Monoclinic Co4NiPtCu2 from first principles

Co4NiPtCu2 was modelled from Co2NiCu (P2/m; itself made from Ni by substitution) by making a 1 + 1 superlattice of Ni and Pt (001) planes ({0001} on the underlying hexagonal axes).

PBEsol: plane-wave DFT (VASP), gave the structure
SevenNet-l3i5: machine-learned potential, relaxed for itself
r2SCAN: meta-GGA DFT (VASP), at the PBEsol geometry

Computing times, on virtual CPUs of a shared server
Method | k-points | One run
PBEsol (VASP) | 16×9×5 | 2.4 min on 16 CPUs
r2SCAN (VASP) | 16×9×5 | 15 min on 16 CPUs
SevenNet-l3i5 | n/a | under 1 s on 1 CPU
One run is the wall time to compute the 8-atom cell from scratch, at fixed geometry with those k-points, plus any analysis of its bands, orbitals and charges, which differs between methods.

The density of states is a broadened average over interpolated bands, and can be 20% or more from the value at the Fermi level itself. The spins were started parallel, and another order may lie lower.

The crystal is monoclinic (P2/m). Its primitive cell in extended XYZ format, in Å:
8
Lattice="2.5549 0 0 0 4.3084 -0.0288 0 -1.5159 8.2743" pbc="T T T"
Co 0 2.87 2.123
Co 0 -0.077 6.122
Co 1.277 0.672 2.121
Co 1.277 2.12 6.124
Pt 1.277 2.154 -0.014
Ni 1.277 -0.758 4.137
Cu 0 0 0
Cu 0 1.396 4.123

Formation energy (eV/atom): PBEsol gives 0.096, SevenNet-l3i5 gives 0.033
Spin moment per atom (μB): PBEsol gives 0.93, r2SCAN gives 1.05
Volume per atom (Å³): PBEsol gives 11.37, SevenNet-l3i5 gives 11.87
Bulk modulus (GPa): SevenNet-l3i5 gives 205
Density of states within 0.4 eV of E_F (states/eV per atom): PBEsol gives 1.21, r2SCAN gives 0.89

It has no band gap in PBEsol, and the states at the Fermi level are mainly Co d.

At 0 K, SevenNet-l3i5 finds no imaginary vibration in a supercell of 64 atoms. In PBEsol it is unstable against its elements.